PbSnPBi (R3m)

PbSnPBi was derived from PbSnAsBi (R3m; itself made from InAs by substitution) by replacing As by P.

PBE: plane-wave DFT (GPAW), gave the structure
PET-MAD-S 1.6: machine-learned potential, relaxed for itself
revPBE: plane-wave DFT (VASP), relaxed for itself

Computing times, on virtual CPUs of a shared server
Method | k-points | One run
PBE (GPAW) | 10×10×10 | 2.9 min on 4 CPUs
revPBE (VASP) | 10×10×10 | not given
LAK (VASP) | 10×10×10 | not given
PET-MAD-S 1.6 | n/a | under 1 s on 1 CPU
One run is the wall time to compute the 4-atom cell from scratch, at fixed geometry with those k-points, plus any analysis of its bands, orbitals and charges, which differs between methods.

A machine-learned potential finds that this structure, once disturbed, distorts and gains at least 133 meV per atom. The density of states is a broadened average over interpolated bands, and can be 20% or more from the value at the Fermi level itself. The formation energy's elemental references include orthorhombic P. The Fermi velocity is from interpolated bands, which at times puts it 10 to 20% too low.

data_PbSnPBi
_symmetry_space_group_name_H-M 'R3m'
_symmetry_Int_Tables_number 160
_cell_length_a 4.875
_cell_length_b 4.875
_cell_length_c 20.413
_cell_angle_alpha 90
_cell_angle_beta 90
_cell_angle_gamma 120
loop_
_atom_site_label
_atom_site_fract_x
_atom_site_fract_y
_atom_site_fract_z
P1 0 0 0.4816
Sn1 0 0 0.1522
Pb1 0 0 0.613
Bi1 0 0 0.0032

Formation energy (eV/atom): PBE gives 0.219, PET-MAD-S 1.6 gives 0.251, revPBE gives 0.219
Volume per atom (Å³): PBE gives 35.01, PET-MAD-S 1.6 gives 35.99, revPBE gives 36.28
Density of states at E_F (states/eV per atom): PBE gives 0.41, revPBE gives 0.44
Mean Fermi velocity (10⁵ m/s): PBE gives 7.1, revPBE gives 7.0

It has no band gap in PBE.

At 0 K, PET-MAD-S 1.6 finds almost no stiffness against one strain. In PBE it is unstable against its elements.